Relaxed structures: Al2Mo

In Al2Mo, every Mo atom was replaced by Co, Nb, Ta or Re. Each began in the structure of Al2Mo, and the atoms and the lattice relaxed within its symmetry.

Al2Nb (P6/mmm), held on the lattice of Al2Mo, relaxed in PBEsol (VASP):
{"group": "P6/mmm", "cell": {"a": 4.375, "c": 2.69}, "sites": [["Al", "2d", "1/3", "2/3", 0.5], ["Nb", "1a", 0, 0, 0]]}
